Computed properties of Zr3RhCu2Al3 (P-62m)

This crystal was derived from Zr3NiCu2Al3 (P-62m) by replacing Ni by Rh.

How was it computed?
We optimised the atoms and lattice with plane-wave r2SCAN in our DFT code, keeping the symmetry. For comparison we relaxed it with the hybrid HSE06 (our DFT code) and PBEsol (our DFT code).

Computing times, on virtual CPUs of a shared AMD EPYC server
Method | k-points | One run
r2SCAN (our DFT code) | 5×5×8 | 53 s on 1 CPU
PBEsol (our DFT code) | 5×5×8 | 37 s on 1 CPU
rMS-RPBEl (VASP) | 5×5×8 | not given
MS2 (GPAW) | 5×5×8 | not given
HSE06 (our DFT code) | 5×5×8 | 89 s on 4 CPUs
HSE12s+SOC (our DFT code) | 5×5×8 | 4.3 min on 16 CPUs
One run is the wall time to compute the 9-atom cell from scratch, at fixed geometry with those k-points, plus any analysis of its bands, orbitals and charges, which differs between methods.

The resistivity is only the part that phonons cause in a perfect, ordered crystal, by the Boltzmann equation with harmonic phonons and no thermal expansion. In tests, half of 74 compounds measured 1.1 to 2 times r2SCAN's value, or 1.2 to 2.1 times PBEsol's, in part from their defects. A quarter measured more, carbides often several times as much, and a few about a third less than was computed. The mean over directions is the inverse of the mean conductivity, and is near a polycrystal's value. HSE06 tends to make a metal's bands too wide and its moments too large, so a GGA is often nearer to measurement.

What does the calculation predict?
Property | Method and value
Formation energy (eV/atom) | r2SCAN gives −0.647, HSE06 gives −0.664, PBEsol gives −0.598
Volume per atom (Å³) | r2SCAN gives 16.79, HSE06 gives 16.84, PBEsol gives 16.47
Resistivity from phonons at 300 K (mean over directions), in μΩ cm | r2SCAN gives 57.6, PBEsol gives 59.1
Bulk modulus (GPa) | HSE06 gives 136, PBEsol gives 141

It has no band gap in r2SCAN. It has none in HSE06 or HSE12s+SOC either.

What is known of its stability?
At 0 K, r2SCAN finds no imaginary vibration in a supercell of 108 atoms.

Where are the atoms?
{"space_group": "P-62m (No. 189)", "abc_angstrom": [6.557, 6.557, 4.058], "angles": [90, 90, 120], "sites": [["Al", "3g", 0, 0.2458, 0.5], ["Rh", "1a", 0, 0, 0], ["Cu", "2d", 0.3333, 0.6667, 0.5], ["Zr", "3f", 0, 0.5819, 0]]}